Relaxed structures: B5PAs3Sb

One point defect at a time was put into B5PAs3Sb: B vacancy (next to 1 As and 3 Sb); B-on-As antisite (site 3 of 3); Li interstitial. The perfect cell has 40 atoms. Its lattice was held, and the atoms relaxed.

A neutral B vacancy (next to 1 As and 3 Sb) in B5PAs3Sb (R3m), 40-atom cell, relaxed in r2SCAN:
{"group": "R3m", "cell": {"a": 6.838, "c": 41.917}, "sites": [["As", "3a", 0, 0, 0.1038], ["As", "3a", 0, 0, 0.2974], ["As", "3a", 0, 0, 0.5019], ["As", "9b", 0.0003, 0.5001, 0.5023], ["As", "9b", 0.0007, 0.5004, 0.2957], ["As", "9b", 0.1669, 0.3337, 0.4366], ["B", "3a", 0, 0, 0.1531], ["B", "3a", 0, 0, 0.5514], ["B", "3a", 0, 0, 0.7535], ["B", "3a", 0, 0, 0.9464], ["B", "9b", 0.0001, 0.5, 0.5519], ["B", "9b", 0.0007, 0.5003, 0.3444], ["B", "9b", 0.0023, 0.5012, 0.7541], ["B", "9b", 0.0042, 0.5021, 0.946], ["B", "9b", 0.1669, 0.3339, 0.486], ["P", "3a", 0, 0, 0.8997], ["P", "9b", 0.167, 0.334, 0.2329], ["Sb", "3a", 0, 0, 0.699], ["Sb", "9b", 0.1721, 0.3441, 0.0331]]}

A neutral B vacancy (next to 1 As and 3 Sb) in B5PAs3Sb (R3m), 40-atom cell, relaxed in PBEsol:
{"group": "R3m", "cell": {"a": 6.81, "c": 41.762}, "sites": [["As", "3a", 0, 0, 0.0019], ["As", "3a", 0, 0, 0.6036], ["As", "3a", 0, 0, 0.7978], ["As", "9b", 0.0002, 0.5001, 0.0023], ["As", "9b", 0.0008, 0.5004, 0.7956], ["As", "9b", 0.1668, 0.3336, 0.9365], ["B", "3a", 0, 0, 0.0515], ["B", "3a", 0, 0, 0.2535], ["B", "3a", 0, 0, 0.4463], ["B", "3a", 0, 0, 0.653], ["B", "9b", 0.0001, 0.5001, 0.8444], ["B", "9b", 0.002, 0.501, 0.254], ["B", "9b", 0.0043, 0.5022, 0.4461], ["B", "9b", 0.1667, 0.3334, 0.3853], ["B", "9b", 0.1669, 0.3339, 0.986], ["P", "3a", 0, 0, 0.3997], ["P", "9b", 0.1669, 0.3337, 0.7329], ["Sb", "3a", 0, 0, 0.1991], ["Sb", "9b", 0.1732, 0.3463, 0.533]]}

A neutral B-on-As antisite (site 3 of 3) in B5PAs3Sb (R3m), 40-atom cell, relaxed in r2SCAN:
{"group": "R3m", "cell": {"a": 6.838, "c": 41.917}, "sites": [["As", "3a", 0, 0, 0.2969], ["As", "3a", 0, 0, 0.5017], ["As", "9b", 0.0014, 0.5007, 0.1031], ["As", "9b", 0.167, 0.334, 0.6295], ["As", "9b", 0.1694, 0.3387, 0.834], ["B", "3a", 0, 0, 0.1032], ["B", "3a", 0, 0, 0.1471], ["B", "3a", 0, 0, 0.346], ["B", "3a", 0, 0, 0.5516], ["B", "3a", 0, 0, 0.7544], ["B", "3a", 0, 0, 0.9458], ["B", "9b", 0.0007, 0.5004, 0.9463], ["B", "9b", 0.0343, 0.5172, 0.7565], ["B", "9b", 0.1676, 0.3351, 0.4857], ["B", "9b", 0.1676, 0.3352, 0.8843], ["B", "9b", 0.1676, 0.3353, 0.6782], ["P", "3a", 0, 0, 0.8987], ["P", "9b", 0.001, 0.5005, 0.8993], ["Sb", "3a", 0, 0, 0.6998], ["Sb", "9b", 0.0029, 0.5015, 0.7014]]}

A neutral B-on-As antisite (site 3 of 3) in B5PAs3Sb (R3m), 40-atom cell, relaxed in PBEsol:
{"group": "R3m", "cell": {"a": 6.81, "c": 41.762}, "sites": [["As", "3a", 0, 0, 0.2969], ["As", "3a", 0, 0, 0.5017], ["As", "9b", 0.0019, 0.5009, 0.103], ["As", "9b", 0.167, 0.3341, 0.6294], ["As", "9b", 0.1696, 0.3393, 0.8339], ["B", "3a", 0, 0, 0.1032], ["B", "3a", 0, 0, 0.1469], ["B", "3a", 0, 0, 0.346], ["B", "3a", 0, 0, 0.5516], ["B", "3a", 0, 0, 0.7544], ["B", "3a", 0, 0, 0.9456], ["B", "9b", 0.0008, 0.5004, 0.9463], ["B", "9b", 0.0351, 0.5176, 0.7566], ["B", "9b", 0.1675, 0.3351, 0.4858], ["B", "9b", 0.1676, 0.3352, 0.8843], ["B", "9b", 0.1678, 0.3356, 0.6782], ["P", "3a", 0, 0, 0.8985], ["P", "9b", 0.001, 0.5005, 0.8992], ["Sb", "3a", 0, 0, 0.6999], ["Sb", "9b", 0.0029, 0.5014, 0.7016]]}

A neutral Li interstitial in B5PAs3Sb (R3m), 40-atom cell, relaxed in r2SCAN:
{"group": "R3m", "cell": {"a": 6.838, "c": 41.917}, "sites": [["As", "3a", 0, 0, 0.5963], ["As", "3a", 0, 0, 0.7887], ["As", "3a", 0, 0, 0.9952], ["As", "9b", 0.0066, 0.5033, 0.788], ["As", "9b", 0.1668, 0.3335, 0.3284], ["As", "9b", 0.1668, 0.3337, 0.9298], ["B", "3a", 0, 0, 0.0447], ["B", "3a", 0, 0, 0.2468], ["B", "3a", 0, 0, 0.4377], ["B", "3a", 0, 0, 0.6457], ["B", "3a", 0, 0, 0.8373], ["B", "9b", 0.0022, 0.5011, 0.8378], ["B", "9b", 0.0023, 0.5011, 0.4386], ["B", "9b", 0.1667, 0.3334, 0.9791], ["B", "9b", 0.1668, 0.3336, 0.5804], ["B", "9b", 0.1669, 0.3338, 0.3779], ["Li", "3a", 0, 0, 0.4874], ["P", "3a", 0, 0, 0.3917], ["P", "9b", 0.0004, 0.5002, 0.392], ["Sb", "3a", 0, 0, 0.1925], ["Sb", "9b", 0.1696, 0.3393, 0.5263]]}

A neutral Li interstitial in B5PAs3Sb (R3m), 40-atom cell, relaxed in PBEsol:
{"group": "R3m", "cell": {"a": 6.81, "c": 41.762}, "sites": [["As", "3a", 0, 0, 0.1086], ["As", "3a", 0, 0, 0.3007], ["As", "3a", 0, 0, 0.5074], ["As", "9b", 0.0066, 0.5033, 0.3], ["As", "9b", 0.1667, 0.3335, 0.8406], ["As", "9b", 0.1668, 0.3337, 0.442], ["B", "3a", 0, 0, 0.1579], ["B", "3a", 0, 0, 0.3494], ["B", "3a", 0, 0, 0.557], ["B", "3a", 0, 0, 0.7591], ["B", "3a", 0, 0, 0.9499], ["B", "9b", 0, 0.5, 0.1581], ["B", "9b", 0.0024, 0.5012, 0.3499], ["B", "9b", 0.0024, 0.5012, 0.9507], ["B", "9b", 0.1668, 0.3336, 0.0927], ["B", "9b", 0.1668, 0.3337, 0.8902], ["Li", "3a", 0, 0, 0.9997], ["P", "3a", 0, 0, 0.9038], ["P", "9b", 0.0004, 0.5002, 0.9041], ["Sb", "3a", 0, 0, 0.7048], ["Sb", "9b", 0.1696, 0.3392, 0.0386]]}
